Computed properties of CsNO2 (Imm2)

CsNO2 was built from NaNO2 (Imm2) by replacing Na by Cs.

Structure relaxed by HSE06 in the program VASP. Also run on that structure: the hybrid DD-r2SCANH (VASP). Relaxed separately: r2SCAN (VASP) and the machine-learned potential MACE-MPA-0+D3(BJ).

Computing times, on virtual CPUs of a shared Intel Xeon server
Method | k-points | One run
HSE06 (VASP) | 5×5×5 | 6.8 min on 6 CPUs
r2SCAN (VASP) | 9×9×9 | 3.3 min on 1 CPU
mBJ (VASP) | 9×9×9 | 3.5 min on 1 CPU
DD-r2SCANH (VASP) | 5×5×5 | 3.3 min on 8 CPUs
MACE-MPA-0+D3(BJ) | n/a | under 1 s on 1 CPU
One run is the wall time to compute the 4-atom cell from scratch, at fixed geometry with those k-points, plus any analysis of its bands, orbitals and charges, which differs between methods. One run of DD-r2SCANH (VASP) leaves out the run for its permittivity. Semilocal runs correct the energies, forces and stresses of HSE06 (VASP) for a coarse k-mesh, and a single run's time leaves them out.

DD-r2SCANH is a dielectric-dependent global hybrid on r2SCAN, whose share of exact exchange is 1/ε∞. By the cell's electronic permittivity in PBEsol, 1/ε∞ is 47.2%. The HSE06 k-mesh is coarse, which can put its gap about 0.05 eV off.

data_CsNO2
_symmetry_space_group_name_H-M 'Imm2'
_symmetry_Int_Tables_number 44
_cell_length_a 4.708
_cell_length_b 6.211
_cell_length_c 7.083
_cell_angle_alpha 90
_cell_angle_beta 90
_cell_angle_gamma 90
loop_
_atom_site_label
_atom_site_fract_x
_atom_site_fract_y
_atom_site_fract_z
N1 0 0 0.5188
O1 0 0.1709 0.4247
Cs1 0 0 0.9895

Method | Band gap (eV) | Formation energy (eV/atom) | Volume per atom (Å³) | Highest TO phonon at Γ (cm⁻¹)
HSE06 | 4.44 | −0.930 | 25.89 | 1418
r2SCAN | 2.85 | −0.986 | 25.40 | 1349
MACE-MPA-0+D3(BJ) | n/a | −1.185 | 24.62 | 1284
DD-r2SCANH | 7.77 | n/a | n/a | n/a

In HSE06 the gap is indirect. SOGGA11 in the program VASP disagrees on the volume per atom, giving 33.87 Å³.

At 0 K, HSE06 finds no imaginary vibration at the zone centre, though PBEsol in the program Quantum ESPRESSO finds it unstable against strain.